Relaxed structures: RbSmO2

In RbSmO2, every Rb atom was replaced by K, Ag or Cs. Each began in the structure of RbSmO2, and the atoms and the lattice relaxed within its symmetry.

KSmO2 (R-3m), spin-polarized, relaxed in PBEsol (VASP):
{"group": "R-3m", "cell": {"a": 3.532, "c": 18.403}, "sites": [["K", "3a", 0, 0, 0], ["O", "6c", 0, 0, 0.2294], ["Sm", "3b", 0, 0, 0.5]]}

AgSmO2 (R-3m), spin-polarized, unstable to distortion according to a learned potential, relaxed in PBEsol (VASP):
{"group": "R-3m", "cell": {"a": 3.554, "c": 15.443}, "sites": [["Ag", "3a", 0, 0, 0], ["O", "6c", 0, 0, 0.2382], ["Sm", "3b", 0, 0, 0.5]]}

CsSmO2 (R-3m), held on the lattice of RbSmO2, spin-polarized, relaxed in PBEsol (VASP):
{"group": "R-3m", "cell": {"a": 3.557, "c": 19.277}, "sites": [["Cs", "3a", 0, 0, 0], ["O", "6c", 0, 0, 0.2234], ["Sm", "3b", 0, 0, 0.5]]}
